Relaxed structures: Cs3H2F

One point defect at a time was put into Cs3H2F: Cs vacancy (next to 3 F and 3 H); Cs interstitial; Li interstitial. The perfect cell has 24 atoms. Its lattice was held, and the atoms relaxed.

Cs3H2F (P-3m1), relaxed in r2SCAN+D3(BJ)-ATM:
{"group": "P-3m1", "cell": {"a": 4.371, "c": 10.787}, "sites": [["Cs", "1a", 0, 0, 0], ["Cs", "2d", "1/3", "2/3", 0.3456], ["F", "1b", 0, 0, 0.5], ["H", "2d", "1/3", "2/3", 0.8273]]}

A neutral Cs vacancy (next to 3 F and 3 H) in Cs3H2F (P-3m1), 24-atom cell, spin-polarized, relaxed in r2SCAN:
{"group": "P3m1", "cell": {"a": 8.796, "c": 10.857}, "sites": [["Cs", "1a", 0, 0, 0.9858], ["Cs", "1c", "2/3", "1/3", 0.6709], ["Cs", "3d", 0.0057, 0.5029, 0.0066], ["Cs", "3d", 0.1726, 0.3452, 0.6382], ["Cs", "3d", 0.3401, 0.17, 0.3502], ["F", "1a", 0, 0, 0.4992], ["F", "3d", 0.5143, 0.0286, 0.513], ["H", "1b", "1/3", "2/3", 0.8294], ["H", "1c", "2/3", "1/3", 0.1668], ["H", "3d", 0.1548, 0.3096, 0.1581], ["H", "3d", 0.3307, 0.1653, 0.8352]]}

A neutral Cs vacancy (next to 3 F and 3 H) in Cs3H2F (P-3m1), 24-atom cell, spin-polarized, relaxed in PBEsol:
{"group": "P3m1", "cell": {"a": 8.666, "c": 10.679}, "sites": [["Cs", "1b", "1/3", "2/3", 0.6726], ["Cs", "1c", "2/3", "1/3", 0.986], ["Cs", "3d", 0.006, 0.503, 0.3476], ["Cs", "3d", 0.1637, 0.3274, 0.0071], ["Cs", "3d", 0.3219, 0.1609, 0.6408], ["F", "1c", "2/3", "1/3", 0.4988], ["F", "3d", 0.1808, 0.3617, 0.5133], ["H", "1a", 0, 0, 0.8303], ["H", "1b", "1/3", "2/3", 0.1663], ["H", "3d", 0.3575, 0.1788, 0.1556], ["H", "3d", 0.5011, 0.0022, 0.8364]]}

A neutral Cs vacancy (next to 3 F and 3 H) in Cs3H2F (P-3m1), 24-atom cell, spin-polarized, relaxed in r2SCAN+D3(BJ)-ATM:
{"group": "P3m1", "cell": {"a": 8.741, "c": 10.787}, "sites": [["Cs", "1b", "1/3", "2/3", 0.6718], ["Cs", "1c", "2/3", "1/3", 0.9862], ["Cs", "3d", 0.0065, 0.5033, 0.349], ["Cs", "3d", 0.1637, 0.3274, 0.0068], ["Cs", "3d", 0.3217, 0.1609, 0.6389], ["F", "1c", "2/3", "1/3", 0.4991], ["F", "3d", 0.1808, 0.3617, 0.5124], ["H", "1a", 0, 0, 0.8296], ["H", "1b", "1/3", "2/3", 0.1662], ["H", "3d", 0.3562, 0.1781, 0.1585], ["H", "3d", 0.5015, 0.0029, 0.8354]]}

A neutral Cs interstitial in Cs3H2F (P-3m1), 24-atom cell, spin-polarized, relaxed in r2SCAN:
{"group": "P3m1", "cell": {"a": 8.796, "c": 10.857}, "sites": [["Cs", "1a", 0, 0, 0.1072], ["Cs", "1a", 0, 0, 0.4172], ["Cs", "1b", "1/3", "2/3", 0.6403], ["Cs", "1c", "2/3", "1/3", 0.0025], ["Cs", "3d", 0.0012, 0.5006, 0.3435], ["Cs", "3d", 0.194, 0.388, 0.9625], ["Cs", "3d", 0.3482, 0.1741, 0.6616], ["F", "1c", "2/3", "1/3", 0.5009], ["F", "3d", 0.1696, 0.3392, 0.5118], ["H", "1a", 0, 0, 0.8335], ["H", "1b", "1/3", "2/3", 0.1615], ["H", "3d", 0.348, 0.174, 0.1828], ["H", "3d", 0.5004, 0.0008, 0.8121]]}

A neutral Cs interstitial in Cs3H2F (P-3m1), 24-atom cell, spin-polarized, relaxed in PBEsol:
{"group": "P3m1", "cell": {"a": 8.666, "c": 10.679}, "sites": [["Cs", "1a", 0, 0, 0.0007], ["Cs", "1b", "1/3", "2/3", 0.1083], ["Cs", "1b", "1/3", "2/3", 0.4188], ["Cs", "1c", "2/3", "1/3", 0.6427], ["Cs", "3d", 0.1594, 0.3188, 0.6647], ["Cs", "3d", 0.3337, 0.1669, 0.3397], ["Cs", "3d", 0.5275, 0.0551, 0.9638], ["F", "1a", 0, 0, 0.5021], ["F", "3d", 0.5034, 0.0068, 0.5116], ["H", "1b", "1/3", "2/3", 0.8367], ["H", "1c", "2/3", "1/3", 0.1605], ["H", "3d", 0.1585, 0.317, 0.1785], ["H", "3d", 0.3328, 0.1664, 0.8138]]}

A neutral Cs interstitial in Cs3H2F (P-3m1), 24-atom cell, spin-polarized, relaxed in r2SCAN+D3(BJ)-ATM:
{"group": "P3m1", "cell": {"a": 8.741, "c": 10.787}, "sites": [["Cs", "1a", 0, 0, 0.1077], ["Cs", "1a", 0, 0, 0.4175], ["Cs", "1b", "1/3", "2/3", 0.6425], ["Cs", "1c", "2/3", "1/3", 0.0019], ["Cs", "3d", 0.0014, 0.5007, 0.3429], ["Cs", "3d", 0.194, 0.3879, 0.9623], ["Cs", "3d", 0.3482, 0.1741, 0.6622], ["F", "1c", "2/3", "1/3", 0.5004], ["F", "3d", 0.1701, 0.3401, 0.5122], ["H", "1a", 0, 0, 0.8332], ["H", "1b", "1/3", "2/3", 0.1612], ["H", "3d", 0.3489, 0.1745, 0.1817], ["H", "3d", 0.501, 0.002, 0.8125]]}

A neutral Li interstitial in Cs3H2F (P-3m1), 24-atom cell, spin-polarized, relaxed in r2SCAN:
{"group": "P3m1", "cell": {"a": 8.796, "c": 10.857}, "sites": [["Cs", "1a", 0, 0, 0.0241], ["Cs", "1b", "1/3", "2/3", 0.3209], ["Cs", "1c", "2/3", "1/3", 0.64], ["Cs", "3d", 0.0059, 0.5029, 0.9905], ["Cs", "3d", 0.1857, 0.3714, 0.6318], ["Cs", "3d", 0.3361, 0.168, 0.338], ["F", "1a", 0, 0, 0.5584], ["F", "3d", 0.5045, 0.0091, 0.4841], ["H", "1b", "1/3", "2/3", 0.8192], ["H", "1c", "2/3", "1/3", 0.1775], ["H", "3d", 0.1678, 0.3356, 0.1707], ["H", "3d", 0.2423, 0.1211, 0.7935], ["Li", "1a", 0, 0, 0.7344]]}

A neutral Li interstitial in Cs3H2F (P-3m1), 24-atom cell, spin-polarized, relaxed in PBEsol:
{"group": "P3m1", "cell": {"a": 8.666, "c": 10.679}, "sites": [["Cs", "1a", 0, 0, 0.0335], ["Cs", "1b", "1/3", "2/3", 0.3224], ["Cs", "1c", "2/3", "1/3", 0.6436], ["Cs", "3d", 0.0076, 0.5038, 0.9858], ["Cs", "3d", 0.1843, 0.3686, 0.6319], ["Cs", "3d", 0.3449, 0.1725, 0.3276], ["F", "1a", 0, 0, 0.5718], ["F", "3d", 0.5079, 0.0159, 0.4856], ["H", "1b", "1/3", "2/3", 0.8176], ["H", "1c", "2/3", "1/3", 0.1571], ["H", "3d", 0.1723, 0.3447, 0.1664], ["H", "3d", 0.251, 0.1255, 0.8049], ["Li", "1a", 0, 0, 0.7476]]}

A neutral Li interstitial in Cs3H2F (P-3m1), 24-atom cell, spin-polarized, relaxed in r2SCAN+D3(BJ)-ATM:
{"group": "P3m1", "cell": {"a": 8.741, "c": 10.787}, "sites": [["Cs", "1a", 0, 0, 0.0247], ["Cs", "1b", "1/3", "2/3", 0.32], ["Cs", "1c", "2/3", "1/3", 0.6415], ["Cs", "3d", 0.0055, 0.5027, 0.9903], ["Cs", "3d", 0.1861, 0.3722, 0.6322], ["Cs", "3d", 0.3344, 0.1672, 0.3378], ["F", "1a", 0, 0, 0.5575], ["F", "3d", 0.5048, 0.0096, 0.4839], ["H", "1b", "1/3", "2/3", 0.8199], ["H", "1c", "2/3", "1/3", 0.1776], ["H", "3d", 0.1679, 0.3358, 0.17], ["H", "3d", 0.2435, 0.1217, 0.7939], ["Li", "1a", 0, 0, 0.7347]]}
